Crystal record: PbGe2SiO8 (Cmmm)

This crystal was derived from SnGe2SiO8 (P2/m; itself made from GeO2 by substitution) by replacing Sn by Pb.

How was it computed?
The geometry is from PBEsol (VASP, 520 eV cutoff) under symmetry constraints. Single-point runs followed with the hybrid HSE06@PBE (GPAW). Values from the machine-learned potential MACE-MPA-0+D3(BJ) follow a separate relaxation.

Computing times, on virtual CPUs of a shared server
Method | k-points | One run
PBEsol (VASP) | 5×4×5 | not given
r2SCAN (VASP) | 5×4×5 | not given
HSE06@PBE (GPAW) | 3×2×3 | 1.9 min on 2 CPUs
MACE-MPA-0+D3(BJ) | n/a | under 1 s on 1 CPU
One run is the wall time to compute the 12-atom cell from scratch, at fixed geometry with those k-points, plus any analysis of its bands, orbitals and charges, which differs between methods.

A machine-learned potential finds that this structure, once disturbed, distorts and gains at least 6 meV per atom. Spin-orbit coupling is left out of the properties listed below, though the crystal holds Pb.

Where are the atoms?
data_PbGe2SiO8
_symmetry_space_group_name_H-M 'Cmmm'
_symmetry_Int_Tables_number 65
_cell_length_a 6.257
_cell_length_b 6.451
_cell_length_c 5.985
_cell_angle_alpha 90
_cell_angle_beta 90
_cell_angle_gamma 90
loop_
_atom_site_label
_atom_site_fract_x
_atom_site_fract_y
_atom_site_fract_z
O1 0.1971 0 0.2871
O2 0 0.3264 0
O3 0 0.2974 0.5
Si1 0 0 0.5
Ge1 0 0.5 0.2651
Pb1 0 0 0

What does the calculation predict?
Property | Method and value
Band gap (eV) | PBEsol gives 0.71, HSE06@PBE gives 2.50
Formation energy (eV/atom) | PBEsol gives −1.727, MACE-MPA-0+D3(BJ) gives −1.839
Volume per atom (Å³) | PBEsol gives 10.07, MACE-MPA-0+D3(BJ) gives 10.20
Bulk modulus (GPa) | PBEsol gives 209, MACE-MPA-0+D3(BJ) gives 201

In PBEsol the gap is direct; the valence edge is mainly O p; the conduction edge is mainly O s, Pb s and Ge s.

What is known of its stability?
At 0 K, PBEsol finds no imaginary vibration at the zone centre.